Relaxed structures: CH3SiNO

Biaxial strain was applied to CH3SiNO in the (001) plane. Positive strain is tensile. Indices refer to the conventional cell of the ordered crystal (Pnma). The atoms and the rest of the lattice relaxed, so that the only stress is the imposed one.

CH3SiNO (Pnma), relaxed in HSE06+D3 (VASP):
{"group": "Pnma", "cell": {"a": 7.978, "b": 6.502, "c": 7.114}, "sites": [["C", "4c", 0.004, 0.75, 0.1022], ["H", "4c", 0.2197, 0.75, 0.6387], ["H", "8d", 0.1285, 0.0626, 0.3808], ["N", "4c", 0.0943, 0.75, 0.9689], ["O", "4c", 0.0915, 0.25, 0.7719], ["Si", "4c", 0.2247, 0.25, 0.3367]]}

CH3SiNO (Pnma), -2% biaxial strain in the (001) plane, relaxed in HSE06+D3 (VASP):
{"group": "Pnma", "cell": {"a": 7.779, "b": 6.449, "c": 7.189}, "sites": [["C", "4c", 0.002, 0.75, 0.1016], ["H", "4c", 0.2196, 0.75, 0.6413], ["H", "8d", 0.1233, 0.0611, 0.3801], ["N", "4c", 0.0932, 0.75, 0.9685], ["O", "4c", 0.0946, 0.25, 0.7727], ["Si", "4c", 0.2219, 0.25, 0.3366]]}

CH3SiNO (Pnma), -2% biaxial strain in the (001) plane, relaxed in rVV10 (our DFT code):
{"group": "Pnma", "cell": {"a": 7.688, "b": 6.167, "c": 7.036}, "sites": [["C", "4c", 0.0009, 0.25, 0.8953], ["H", "4c", 0.2184, 0.75, 0.6302], ["H", "8d", 0.1204, 0.0512, 0.376], ["N", "4c", 0.0897, 0.75, 0.9653], ["O", "4c", 0.0989, 0.25, 0.7651], ["Si", "4c", 0.2199, 0.25, 0.3301]]}

CH3SiNO (Pnma), -2% biaxial strain in the (001) plane, relaxed in r2SCAN+D3(BJ) (our DFT code):
{"group": "Pnma", "cell": {"a": 7.673, "b": 6.14, "c": 7.034}, "sites": [["C", "4c", 0.0008, 0.25, 0.8968], ["H", "4c", 0.2177, 0.75, 0.6317], ["H", "8d", 0.121, 0.052, 0.3751], ["N", "4c", 0.0908, 0.75, 0.9661], ["O", "4c", 0.0987, 0.25, 0.7687], ["Si", "4c", 0.2214, 0.25, 0.3308]]}

CH3SiNO (Pnma), -1% biaxial strain in the (001) plane, relaxed in HSE06+D3 (VASP):
{"group": "Pnma", "cell": {"a": 7.858, "b": 6.515, "c": 7.12}, "sites": [["C", "4c", 0.0029, 0.75, 0.1027], ["H", "4c", 0.2169, 0.75, 0.6366], ["H", "8d", 0.1273, 0.0629, 0.3772], ["N", "4c", 0.0921, 0.75, 0.9675], ["O", "4c", 0.0917, 0.25, 0.7695], ["Si", "4c", 0.225, 0.25, 0.3338]]}

CH3SiNO (Pnma), -1% biaxial strain in the (001) plane, relaxed in rVV10 (our DFT code):
{"group": "Pnma", "cell": {"a": 7.766, "b": 6.23, "c": 6.967}, "sites": [["C", "4c", 0.0004, 0.25, 0.8942], ["H", "4c", 0.215, 0.75, 0.6248], ["H", "8d", 0.1256, 0.0531, 0.373], ["N", "4c", 0.0875, 0.75, 0.9636], ["O", "4c", 0.0959, 0.25, 0.7613], ["Si", "4c", 0.2239, 0.25, 0.3267]]}

CH3SiNO (Pnma), -1% biaxial strain in the (001) plane, relaxed in r2SCAN+D3(BJ) (our DFT code):
{"group": "Pnma", "cell": {"a": 7.751, "b": 6.203, "c": 6.984}, "sites": [["C", "4c", 0.0002, 0.25, 0.8962], ["H", "4c", 0.2163, 0.75, 0.6285], ["H", "8d", 0.1246, 0.0539, 0.3739], ["N", "4c", 0.0899, 0.75, 0.9652], ["O", "4c", 0.0966, 0.25, 0.7667], ["Si", "4c", 0.224, 0.25, 0.3293]]}

CH3SiNO (Pnma), +1% biaxial strain in the (001) plane, relaxed in HSE06+D3 (VASP):
{"group": "Pnma", "cell": {"a": 8.017, "b": 6.646, "c": 6.967}, "sites": [["C", "4c", 0.0042, 0.75, 0.1052], ["H", "4c", 0.2109, 0.75, 0.6262], ["H", "8d", 0.1356, 0.0664, 0.371], ["N", "4c", 0.0898, 0.75, 0.9654], ["O", "4c", 0.0868, 0.25, 0.7626], ["Si", "4c", 0.2315, 0.25, 0.3275]]}

CH3SiNO (Pnma), +1% biaxial strain in the (001) plane, relaxed in rVV10 (our DFT code):
{"group": "Pnma", "cell": {"a": 7.923, "b": 6.356, "c": 6.855}, "sites": [["C", "4c", 0.0007, 0.75, 0.1076], ["H", "4c", 0.2098, 0.75, 0.6159], ["H", "8d", 0.1347, 0.0567, 0.3682], ["N", "4c", 0.0841, 0.75, 0.9608], ["O", "4c", 0.0903, 0.25, 0.7551], ["Si", "4c", 0.231, 0.25, 0.3214]]}

CH3SiNO (Pnma), +1% biaxial strain in the (001) plane, relaxed in r2SCAN+D3(BJ) (our DFT code):
{"group": "Pnma", "cell": {"a": 7.908, "b": 6.328, "c": 6.891}, "sites": [["C", "4c", 0.0012, 0.75, 0.105], ["H", "4c", 0.2133, 0.75, 0.6221], ["H", "8d", 0.1316, 0.0576, 0.3709], ["N", "4c", 0.0884, 0.75, 0.9635], ["O", "4c", 0.0921, 0.25, 0.7628], ["Si", "4c", 0.229, 0.25, 0.3259]]}

CH3SiNO (Pnma), +2% biaxial strain in the (001) plane, relaxed in HSE06+D3 (VASP):
{"group": "Pnma", "cell": {"a": 8.096, "b": 6.712, "c": 6.923}, "sites": [["C", "4c", 0.0046, 0.75, 0.106], ["H", "4c", 0.208, 0.75, 0.6225], ["H", "8d", 0.1401, 0.0681, 0.3688], ["N", "4c", 0.0883, 0.75, 0.9644], ["O", "4c", 0.0845, 0.25, 0.76], ["Si", "4c", 0.235, 0.25, 0.3251]]}

CH3SiNO (Pnma), +2% biaxial strain in the (001) plane, relaxed in rVV10 (our DFT code):
{"group": "Pnma", "cell": {"a": 8.001, "b": 6.419, "c": 6.802}, "sites": [["C", "4c", 0.0014, 0.75, 0.1085], ["H", "4c", 0.2073, 0.75, 0.6117], ["H", "8d", 0.1389, 0.0585, 0.3659], ["N", "4c", 0.0827, 0.75, 0.9595], ["O", "4c", 0.0876, 0.25, 0.7521], ["Si", "4c", 0.2342, 0.25, 0.3188]]}

CH3SiNO (Pnma), +2% biaxial strain in the (001) plane, relaxed in r2SCAN+D3(BJ) (our DFT code):
{"group": "Pnma", "cell": {"a": 7.986, "b": 6.391, "c": 6.849}, "sites": [["C", "4c", 0.002, 0.75, 0.1056], ["H", "4c", 0.2116, 0.75, 0.6189], ["H", "8d", 0.1352, 0.0593, 0.3693], ["N", "4c", 0.0876, 0.75, 0.9626], ["O", "4c", 0.0897, 0.25, 0.7607], ["Si", "4c", 0.2315, 0.25, 0.3241]]}

CH3SiNO (Pnma), +2% biaxial strain in the (001) plane, other dimensions held, relaxed in HSE06+D3 (VASP):
{"group": "Pnma", "cell": {"a": 8.096, "b": 6.712, "c": 7.041}, "sites": [["C", "4c", 0.0055, 0.75, 0.1039], ["H", "4c", 0.2121, 0.75, 0.6305], ["H", "8d", 0.1369, 0.0682, 0.3733], ["N", "4c", 0.091, 0.75, 0.9661], ["O", "4c", 0.0851, 0.25, 0.7658], ["Si", "4c", 0.2319, 0.25, 0.3301]]}

CH3SiNO (Pnma), +2% biaxial strain in the (001) plane, other dimensions held, relaxed in rVV10 (our DFT code):
{"group": "Pnma", "cell": {"a": 8.001, "b": 6.419, "c": 6.909}, "sites": [["C", "4c", 0.0019, 0.75, 0.1062], ["H", "4c", 0.21, 0.75, 0.6183], ["H", "8d", 0.1369, 0.0586, 0.3691], ["N", "4c", 0.0843, 0.75, 0.9604], ["O", "4c", 0.0879, 0.25, 0.7572], ["Si", "4c", 0.2324, 0.25, 0.3226]]}

CH3SiNO (Pnma), +2% biaxial strain in the (001) plane, other dimensions held, relaxed in r2SCAN+D3(BJ) (our DFT code):
{"group": "Pnma", "cell": {"a": 7.986, "b": 6.391, "c": 6.939}, "sites": [["C", "4c", 0.0022, 0.75, 0.104], ["H", "4c", 0.2125, 0.75, 0.6237], ["H", "8d", 0.1345, 0.0594, 0.3711], ["N", "4c", 0.088, 0.75, 0.963], ["O", "4c", 0.0896, 0.25, 0.7642], ["Si", "4c", 0.2311, 0.25, 0.3265]]}
